In5P4As (I-4)

The starting structure is that of InP (F-43m), with 1/5 of the P replaced by As in one ordered arrangement.

GPAW relaxed the cell in PBE, with GPAW's PBE PAW data sets, plane waves to 550 eV, Gaussian smearing of 0.02 eV. That geometry also served for the hybrid HSE06@PBE (GPAW) and r2SCAN+rVV10 (VASP). A copy was also relaxed with the machine-learned potential PET-OMAD-S+D3(BJ).

Computing times, on virtual CPUs of a shared server
Method | k-points | One run
PBE (GPAW) | 5×5×5 | 3.9 min on 2 CPUs
r2SCAN+rVV10 (VASP) | 5×5×5 | not given
HSE06@PBE (GPAW) | 3×3×3 | 2.4 min on 4 CPUs
PET-OMAD-S+D3(BJ) | n/a | under 1 s on 1 CPU
One run is the wall time to compute the 10-atom cell from scratch, at fixed geometry with those k-points, plus any analysis of its bands, orbitals and charges, which differs between methods.

The formation energy's elemental references include orthorhombic P.

data_In5P4As
_symmetry_space_group_name_H-M 'I-4'
_symmetry_Int_Tables_number 82
_cell_length_a 9.471
_cell_length_b 9.471
_cell_length_c 5.991
_cell_angle_alpha 90
_cell_angle_beta 90
_cell_angle_gamma 90
loop_
_atom_site_label
_atom_site_fract_x
_atom_site_fract_y
_atom_site_fract_z
P1 0.3017 0.0998 0.0001
As1 0 0 0.5
In1 0.3977 0.296 0.2573
In2 0 0.5 0.25

At 0 K, PBE finds no imaginary vibration at the zone centre.

Property | Method and value
Band gap (eV) | PBE gives 0.27, HSE06@PBE gives 0.88, r2SCAN+rVV10 gives 0.68
Formation energy (eV/atom) | PBE gives −0.256, PET-OMAD-S+D3(BJ) gives −0.147
Volume per atom (Å³) | PBE gives 26.87, PET-OMAD-S+D3(BJ) gives 25.20
Bulk modulus (GPa) | PET-OMAD-S+D3(BJ) gives 67
Shear modulus (GPa) | PET-OMAD-S+D3(BJ) gives 30
Highest TO phonon at Γ (cm⁻¹) | PBE gives 323, PET-OMAD-S+D3(BJ) gives 349

The PBE gap is so narrow that the bands may be crossed or inverted.